Computed properties of Fe5PdNi6 (Cmmm)

The starting structure is a calculated one from the Alexandria database (agm006099611).

How was it computed?
VASP relaxed the cell in PBEsol, with PBE PAW potentials (Fe, Ni, Pd), a 450 eV cutoff, Gaussian smearing of 0.1 eV. That geometry also served for r2SCAN (VASP). A copy was also relaxed with the machine-learned potential MACE-MPA-0.

Computing times, on virtual CPUs of a shared AMD EPYC server
Method | k-points | One run
PBEsol (VASP) | 9×9×4 | not given
r2SCAN (VASP) | 9×9×4 | not given
MACE-MPA-0 | n/a | under 1 s on 1 CPU
PBEsol+DMFT (w2dynamics) | 10×10×6 | 32 min on 16 CPUs
One run is the wall time to compute the 12-atom cell from scratch, at fixed geometry with those k-points, plus any analysis of its bands, orbitals and charges, which differs between methods. DMFT's k-points and times are for primitive cells, which can have fewer atoms, and one run covers its bands and all the iterations of its loop.

The density of states is a broadened average over interpolated bands, and can be 20% or more from the value at the Fermi level itself. The spins were started parallel, and another order may lie lower. The k-mesh alone can make changes of about 3% in the density of states, so its trend here is hardly resolved.

Where are the atoms?
{"space_group": "Cmmm (No. 65)", "abc_angstrom": [3.532, 10.653, 7.1], "angles": [90, 90, 90], "sites": [["Fe", "2a", 0, 0, 0], ["Fe", "4i", 0, 0.3318, 0], ["Fe", "4j", 0, 0.3301, 0.5], ["Ni", "4l", 0, 0.5, 0.2399], ["Ni", "8n", 0, 0.1682, 0.2462], ["Pd", "2d", 0, 0, 0.5]]}

What is known of its stability?
At 0 K, MACE-MPA-0 finds no imaginary vibration in a supercell of 48 atoms.

What does the calculation predict?
Property | PBEsol | MACE-MPA-0 | r2SCAN
Formation energy (eV/atom) | −0.036 | −0.045 | n/a
Spin moment per atom (μB) | 1.45 | n/a | 1.56
Volume per atom (Å³) | 11.13 | 11.78 | n/a
Bulk modulus (GPa) | n/a | 183 | n/a
Density of states within 0.4 eV of E_F (states/eV per atom) | 0.88 | n/a | 0.66

It has no band gap in PBEsol, and the states at the Fermi level are mainly Fe d and Ni d. Dynamical mean-field theory (PBEsol+DMFT in w2dynamics; U = 6.6 eV and J = 0.82 eV on Fe d; U = 8.5 eV and J = 0.93 eV on Ni d; U = 5.1 eV and J = 0.7 eV on Pd d) describes the paramagnet at 600 K. Such results depend on U and J. The paramagnet is a bad metal, in which d electrons of Fe scatter too strongly to form quasiparticles, so it has no mass enhancement. It has unscreened d moments of up to 2.4 μB.